Relaxed structures: Pt3S2Se4

In Pt3S2Se4, one S atom in 8 (site 2 of 2) was replaced by P, Br or Sb. All runs used one cell of 36 atoms, in which the atoms and the lattice relaxed.

P substituting for S (site 2 of 2) in Pt3S2Se4 (P3m1), 1 in 8, relaxed in PBE+D3(BJ):
{"group": "P3m1", "cell": {"a": 7.417, "c": 14.205}, "sites": [["P", "1a", 0, 0, 0.0848], ["Pt", "1c", "2/3", "1/3", 0.0043], ["Pt", "1c", "2/3", "1/3", 0.3261], ["Pt", "1c", "2/3", "1/3", 0.6747], ["Pt", "3d", 0.1665, 0.333, 0.0047], ["Pt", "3d", 0.1666, 0.3332, 0.328], ["Pt", "3d", 0.1666, 0.3332, 0.6749], ["S", "1a", 0, 0, 0.7571], ["S", "3d", 0.0004, 0.5002, 0.7572], ["S", "3d", 0.0015, 0.5007, 0.085], ["Se", "1a", 0, 0, 0.4204], ["Se", "1b", "1/3", "2/3", 0.2361], ["Se", "1b", "1/3", "2/3", 0.5836], ["Se", "1b", "1/3", "2/3", 0.9059], ["Se", "3d", 0.3283, 0.1642, 0.2344], ["Se", "3d", 0.3309, 0.1654, 0.9149], ["Se", "3d", 0.3332, 0.1666, 0.5839], ["Se", "3d", 0.5005, 0.0011, 0.4194]]}

Br substituting for S (site 2 of 2) in Pt3S2Se4 (P3m1), 1 in 8, relaxed in PBE+D3(BJ):
{"group": "P3m1", "cell": {"a": 7.435, "c": 14.489}, "sites": [["Br", "1a", 0, 0, 0.0932], ["Pt", "1c", "2/3", "1/3", 0.3373], ["Pt", "1c", "2/3", "1/3", 0.675], ["Pt", "1c", "2/3", "1/3", 0.9966], ["Pt", "3d", 0.1665, 0.3331, 0.6742], ["Pt", "3d", 0.167, 0.3341, 0.3346], ["Pt", "3d", 0.1717, 0.3434, 0.9935], ["S", "1a", 0, 0, 0.7551], ["S", "3d", 0.0021, 0.501, 0.7551], ["S", "3d", 0.003, 0.5015, 0.0759], ["Se", "1a", 0, 0, 0.4249], ["Se", "1b", "1/3", "2/3", 0.2432], ["Se", "1b", "1/3", "2/3", 0.5849], ["Se", "1b", "1/3", "2/3", 0.9007], ["Se", "3d", 0.0021, 0.5011, 0.4257], ["Se", "3d", 0.3337, 0.1668, 0.9068], ["Se", "3d", 0.3338, 0.1669, 0.5854], ["Se", "3d", 0.3375, 0.1688, 0.2452]]}

Sb substituting for S (site 2 of 2) in Pt3S2Se4 (P3m1), 1 in 8, relaxed in PBE+D3(BJ):
{"group": "P3m1", "cell": {"a": 7.451, "c": 14.388}, "sites": [["Pt", "1c", "2/3", "1/3", 0.0007], ["Pt", "1c", "2/3", "1/3", 0.3336], ["Pt", "1c", "2/3", "1/3", 0.6732], ["Pt", "3d", 0.1664, 0.3328, 0.6735], ["Pt", "3d", 0.167, 0.334, 0.3329], ["Pt", "3d", 0.1718, 0.3436, 0.9979], ["S", "1a", 0, 0, 0.7546], ["S", "3d", 0.0006, 0.5003, 0.7542], ["S", "3d", 0.0048, 0.5024, 0.0786], ["Sb", "1a", 0, 0, 0.0976], ["Se", "1a", 0, 0, 0.424], ["Se", "1b", "1/3", "2/3", 0.2411], ["Se", "1b", "1/3", "2/3", 0.5842], ["Se", "1b", "1/3", "2/3", 0.8927], ["Se", "3d", 0.0013, 0.5007, 0.4233], ["Se", "3d", 0.3311, 0.1656, 0.9125], ["Se", "3d", 0.3319, 0.166, 0.2422], ["Se", "3d", 0.333, 0.1665, 0.5844]]}
